Ga5B3N7As (P3m1)

This crystal was built from Ga5Al3N7As (P3m1; itself made from GaN by substitution) by replacing Al by B.

We optimised the atoms and lattice with plane-wave r2SCAN+rVV10 in our DFT code, keeping the symmetry. For comparison we relaxed it with rVV10 (our DFT code).

Computing times, on virtual CPUs of a shared AMD EPYC server
Method | k-points | One run
r2SCAN+rVV10 (our DFT code) | 12×12×2 | 1.7 min on 1 CPU
r2SCAN+rVV10 (VASP) | 12×12×2 | not given
rVV10 (our DFT code) | 12×12×2 | 56 s on 1 CPU
r2SCAN (our DFT code) | 12×12×2 | 48 s on 1 CPU
HSE06 (our DFT code) | 11×11×2 | 80 s on 8 CPUs
HSE12s (our DFT code) | 7×7×1 | 73 s on 2 CPUs
One run is the wall time to compute the 16-atom cell from scratch, at fixed geometry with those k-points, plus any analysis of its bands, orbitals and charges, which differs between methods.

A machine-learned potential finds that this structure, once disturbed, distorts and gains at least 7 meV per atom. The density of states is a broadened average over interpolated bands, and can be 20% or more from the value at the Fermi level itself.

Trigonal, P3m1 (No. 156), with a = 2.913 Å, c = 23.007 Å
N 1c (2/3, 1/3, 0.2381), 1b (1/3, 2/3, 0.1487), 1c (2/3, 1/3, 0.4438), 1b (1/3, 2/3, 0.3270), 1c (2/3, 1/3, 0.6508), 1b (1/3, 2/3, 0.5626), 1c (2/3, 1/3, 0.0300)
B 1c (2/3, 1/3, 0.1715), 1b (1/3, 2/3, 0.2617), 1c (2/3, 1/3, 0.5854)
Ga 1c (2/3, 1/3, 0.3616), 1b (1/3, 2/3, 0.4788), 1b (1/3, 2/3, 0.6863), 1c (2/3, 1/3, 0.9464), 1b (1/3, 2/3, 0.0647)
As 1b (1/3, 2/3, 0.7928)

Property | Method and value
Formation energy (eV/atom) | r2SCAN+rVV10 gives −0.460, rVV10 gives −0.309
Volume per atom (Å³) | r2SCAN+rVV10 gives 10.56, rVV10 gives 11.09
Density of states within 0.4 eV of E_F (states/eV per atom) | r2SCAN+rVV10 gives 0.07, rVV10 gives 0.11

It has no band gap in r2SCAN+rVV10. It has none in HSE06 either.